In3GaSbP3 (R3m)

In3GaSbP3 was derived from GaP (F-43m) by replacing 75% of the Ga by In in an ordered pattern, then replacing 25% of the P by Sb in an ordered pattern.

Method
Structure relaxed by PBEsol in a DFT program. Relaxed separately: the machine-learned potential PET-MAD-S 1.6.

Computing times, on virtual CPUs of a shared Intel Xeon (Granite Rapids) server
Method | k-points | One run
PBEsol | 5×5×5 | 50 s on 1 CPU
PET-MAD-S 1.6 | n/a | under 1 s on 1 CPU
One run is the wall time to compute the 8-atom cell from scratch, at fixed geometry with those k-points, plus any analysis of its bands, orbitals and charges, which differs between methods.

The formation energy's elemental references include orthorhombic P.

Structure
The crystal is trigonal (R3m). Its primitive cell in extended XYZ format, in Å:
8
Lattice="0.015 -5.93 -0.015 -5.93 0.015 0.015 0.015 -0.015 -5.93" pbc="T T T"
Sb -1.404 -1.553 -1.553
P -4.492 -1.547 -4.38
P -1.396 -4.395 -4.395
P -4.492 -4.38 -1.547
In -5.844 -5.854 -5.854
In -3.018 -5.854 -3.028
In -3.018 -3.028 -5.854
Ga -5.835 -3.037 -3.037

Stability
At 0 K, PBEsol finds no imaginary vibration at the zone centre. Its PBEsol energy of mixing from In3GaP4 and In3GaSb4 in the P-43m structure is +45 meV/atom.

Properties
Property | Method and value
Band gap (eV) | PBEsol gives 0.05
Formation energy (eV/atom) | PBEsol gives −0.158, PET-MAD-S 1.6 gives −0.301
Volume per atom (Å³) | PBEsol gives 26.07, PET-MAD-S 1.6 gives 26.37
Bulk modulus (GPa) | PBEsol gives 61, PET-MAD-S 1.6 gives 61

The PBEsol gap is so narrow that the bands may be crossed or inverted.